Relaxed structures: NaP4N7

In NaP4N7, one P atom in 16 (site 1 of 2) was replaced by Sn or Sb. All runs used one cell of 48 atoms, in which the atoms and the lattice relaxed.

NaP4N7 (C2/c), relaxed in HSE06 (our DFT code):
{"group": "C2/c", "cell": {"a": 12.338, "b": 8.535, "c": 5.142, "beta": 102.55}, "sites": [["N", "4e", 0, 0.4768, 0.25], ["N", "8f", 0.1314, 0.0478, 0.5708], ["N", "8f", 0.1438, 0.249, 0.1921], ["N", "8f", 0.1841, 0.4525, 0.6075], ["Na", "4e", 0, 0.2049, 0.75], ["P", "8f", 0.1226, 0.4185, 0.2867], ["P", "8f", 0.1736, 0.077, 0.3029]]}

NaP4N7 (C2/c), relaxed in PBEsol (our DFT code):
{"group": "C2/c", "cell": {"a": 12.344, "b": 8.547, "c": 5.155, "beta": 102.55}, "sites": [["N", "4e", 0, 0.4807, 0.25], ["N", "8f", 0.1302, 0.0503, 0.5731], ["N", "8f", 0.142, 0.2487, 0.1869], ["N", "8f", 0.1846, 0.4514, 0.6072], ["Na", "4e", 0, 0.2088, 0.75], ["P", "8f", 0.1226, 0.4188, 0.2856], ["P", "8f", 0.1724, 0.077, 0.3033]]}

NaP4N7 (C2/c), relaxed in r2SCAN (our DFT code):
{"group": "C2/c", "cell": {"a": 12.333, "b": 8.525, "c": 5.146, "beta": 102.68}, "sites": [["N", "4e", 0, 0.479, 0.25], ["N", "8f", 0.1303, 0.0488, 0.5699], ["N", "8f", 0.1425, 0.2492, 0.1881], ["N", "8f", 0.1845, 0.4515, 0.6081], ["Na", "4e", 0, 0.207, 0.75], ["P", "8f", 0.1225, 0.4188, 0.2864], ["P", "8f", 0.1724, 0.0771, 0.3014]]}

NaP4N7 (C2/c), relaxed in SG4 (VASP):
{"group": "C2/c", "cell": {"a": 12.338, "b": 8.543, "c": 5.142, "beta": 102.51}, "sites": [["N", "4e", 0, 0.4782, 0.25], ["N", "8f", 0.131, 0.0494, 0.5725], ["N", "8f", 0.1434, 0.2488, 0.189], ["N", "8f", 0.1841, 0.4516, 0.6079], ["Na", "4e", 0, 0.2082, 0.75], ["P", "8f", 0.1227, 0.4184, 0.2862], ["P", "8f", 0.1733, 0.077, 0.3032]]}

NaP4N7 (C2/c), relaxed in r2SCAN+D3(BJ) (our DFT code):
{"group": "C2/c", "cell": {"a": 12.259, "b": 8.481, "c": 5.129, "beta": 102.79}, "sites": [["N", "4e", 0, 0.4821, 0.25], ["N", "8f", 0.129, 0.0505, 0.5702], ["N", "8f", 0.1412, 0.2493, 0.1841], ["N", "8f", 0.1853, 0.4507, 0.6079], ["Na", "4e", 0, 0.2096, 0.75], ["P", "8f", 0.1226, 0.4195, 0.2853], ["P", "8f", 0.171, 0.0772, 0.3006]]}

Sn substituting for P (site 1 of 2) in NaP4N7 (C2/c), 1 in 16, spin-polarized, relaxed in HSE06 (our DFT code):
48
Lattice="-5.0361 -4.3012 -4.978 -5.0731 4.3197 -4.9566 7.4105 4.2661 -5.0982" pbc="T T T"
N -1.788 4.654 -12.211
N -1.701 2.131 -11.786
P -1.463 3.548 -11.086
N -5.379 2.156 -10.977
N 0.825 6.43 -11.015
N 0.203 3.875 -10.595
N 0.896 0.305 -10.313
N -2.206 3.586 -9.678
N -1.569 0.619 -9.581
P 0.006 0.701 -9.041
P 0.631 3.612 -8.968
P -5.803 -0.618 -8.902
N 2.089 4.203 -8.806
Na 1.99 6.933 -8.814
Sn -2.653 -0.822 -8.652
N -4.398 0.146 -8.693
Na -4.221 2.626 -8.725
P 3.545 3.616 -8.601
P -2.043 4.786 -8.614
N 0.416 2.138 -8.498
P -8.385 0.711 -8.446
N -6.762 0.425 -7.98
N -0.376 4.639 -8.048
N 0.091 -0.352 -7.824
N -2.908 4.626 -7.267
N 3.942 3.863 -6.989
N -2.308 -0.479 -6.694
N -2.916 2.137 -6.472
P 5.613 3.607 -6.536
P -0.652 -0.657 -6.433
P -6.265 0.712 -6.393
Na 1.454 1.607 -6.382
P -0.001 4.999 -6.438
N -4.753 0.17 -6.333
Na -4.718 -2.628 -6.2
N 1.485 4.469 -6.152
P 2.999 5.037 -6.159
P -3.26 0.683 -5.995
P -2.689 3.646 -6.022
N -1.038 3.925 -5.554
N -0.335 0.363 -5.234
N -3.529 4.002 -4.707
N 2.778 1.784 -4.461
N -2.902 0.469 -4.36
N -3.564 -2.114 -3.987
P -1.22 0.698 -3.949
N -0.953 2.201 -3.454
N -0.972 -0.339 -2.763

Sn substituting for P (site 1 of 2) in NaP4N7 (C2/c), 1 in 16, spin-polarized, relaxed in PBEsol (our DFT code):
48
Lattice="-5.0376 -4.3066 -4.9916 -5.0788 4.3266 -4.9673 7.4092 4.2669 -5.1046" pbc="T T T"
N -1.813 4.676 -12.223
N -1.726 2.133 -11.827
P -1.488 3.55 -11.105
N -5.367 2.16 -10.974
N 0.833 6.437 -11.013
N 0.189 3.87 -10.612
N 0.909 0.324 -10.35
N -2.226 3.572 -9.683
N -1.574 0.623 -9.598
P 0.011 0.696 -9.063
P 0.621 3.615 -8.979
P -5.789 -0.614 -8.918
N 2.084 4.236 -8.822
Na 1.978 6.919 -8.829
Sn -2.674 -0.835 -8.676
N -4.397 0.175 -8.714
Na -4.23 2.612 -8.739
P 3.545 3.619 -8.623
P -2.061 4.796 -8.63
P -8.404 0.712 -8.464
N 0.42 2.135 -8.495
N -0.385 4.651 -8.059
N -6.771 0.432 -7.997
N 0.109 -0.378 -7.854
N -2.931 4.659 -7.272
N 3.944 3.855 -7.002
N -2.307 -0.495 -6.706
P 5.626 3.608 -6.551
P -0.641 -0.662 -6.452
N -2.94 2.143 -6.518
P -6.274 0.711 -6.403
Na 1.444 1.643 -6.396
P -0.009 4.998 -6.439
N -4.761 0.129 -6.324
Na -4.718 -2.591 -6.221
N 1.482 4.429 -6.169
P 2.996 5.034 -6.171
P -3.26 0.681 -6.014
P -2.71 3.651 -6.032
N -1.051 3.918 -5.563
N -0.319 0.384 -5.262
N -3.554 3.986 -4.705
N 2.785 1.78 -4.502
N -2.9 0.485 -4.37
N -3.576 -2.118 -4.022
P -1.204 0.703 -3.962
N -0.933 2.202 -3.435
N -0.958 -0.363 -2.787

Sn substituting for P (site 1 of 2) in NaP4N7 (C2/c), 1 in 16, spin-polarized, relaxed in r2SCAN (our DFT code):
48
Lattice="-5.0283 -4.2964 -4.9773 -5.0697 4.317 -4.9534 7.41 4.2573 -5.1049" pbc="T T T"
N -1.793 4.654 -12.218
N -1.705 2.122 -11.8
P -1.472 3.541 -11.094
N -5.36 2.152 -10.958
N 0.842 6.419 -11.003
N 0.205 3.862 -10.599
N 0.914 0.31 -10.316
N -2.215 3.575 -9.683
N -1.558 0.619 -9.58
P 0.02 0.696 -9.04
P 0.637 3.606 -8.969
P -5.784 -0.613 -8.902
N 2.094 4.209 -8.808
Na 1.988 6.918 -8.817
Sn -2.655 -0.828 -8.653
N -4.388 0.164 -8.698
Na -4.219 2.622 -8.719
P 3.549 3.61 -8.607
P -2.049 4.782 -8.623
N 0.423 2.134 -8.487
P -8.387 0.712 -8.45
N -0.373 4.639 -8.052
N -6.757 0.43 -7.981
N 0.112 -0.364 -7.825
N -2.916 4.634 -7.272
N 3.948 3.847 -6.991
N -2.297 -0.485 -6.688
N -2.924 2.135 -6.495
P 5.628 3.598 -6.536
P -0.636 -0.659 -6.43
P -6.258 0.709 -6.389
Na 1.452 1.62 -6.388
P 0.002 4.99 -6.438
N -4.749 0.148 -6.317
Na -4.709 -2.606 -6.203
N 1.487 4.44 -6.156
P 3.001 5.023 -6.16
P -3.254 0.681 -5.995
P -2.7 3.643 -6.028
N -1.041 3.913 -5.557
N -0.316 0.37 -5.234
N -3.541 3.99 -4.709
N 2.79 1.781 -4.487
N -2.894 0.48 -4.356
N -3.563 -2.109 -4.004
P -1.201 0.701 -3.943
N -0.935 2.201 -3.435
N -0.957 -0.347 -2.762

Sn substituting for P (site 1 of 2) in NaP4N7 (C2/c), 1 in 16, spin-polarized, relaxed in r2SCAN+D3(BJ) (our DFT code):
48
Lattice="-4.9962 -4.2749 -4.9553 -5.0402 4.2975 -4.9303 7.3718 4.2338 -5.0898" pbc="T T T"
N -1.793 4.64 -12.167
N -1.697 2.109 -11.766
P -1.472 3.521 -11.052
N -5.312 2.14 -10.893
N 0.85 6.385 -10.942
N 0.201 3.834 -10.558
N 0.931 0.321 -10.282
N -2.212 3.547 -9.64
N -1.537 0.62 -9.541
P 0.038 0.692 -9.003
P -5.748 -0.604 -8.859
P 0.635 3.592 -8.93
N 2.086 4.207 -8.775
Na 1.975 6.868 -8.783
N -4.357 0.178 -8.66
Na -4.194 2.604 -8.678
Sn -2.634 -0.825 -8.621
P 3.537 3.596 -8.581
P -2.043 4.761 -8.591
P -8.35 0.71 -8.415
N 0.432 2.125 -8.438
N -0.373 4.621 -8.018
N -6.723 0.435 -7.945
N 0.13 -0.377 -7.799
N -2.91 4.628 -7.241
N 3.937 3.819 -6.967
N -2.274 -0.493 -6.659
N -2.911 2.124 -6.49
P 5.613 3.577 -6.512
P -0.614 -0.658 -6.403
P -6.223 0.702 -6.356
Na 1.446 1.635 -6.363
P 0.004 4.959 -6.406
N -4.72 0.13 -6.29
Na -4.675 -2.57 -6.18
N 1.482 4.393 -6.129
P 2.989 4.991 -6.14
P -3.23 0.674 -5.976
P -2.695 3.625 -6.007
N -1.04 3.887 -5.533
N -0.297 0.382 -5.218
N -3.534 3.957 -4.687
N 2.784 1.773 -4.488
N -2.869 0.488 -4.338
N -3.548 -2.097 -4.004
P -1.18 0.698 -3.926
N -0.918 2.192 -3.402
N -0.938 -0.36 -2.756
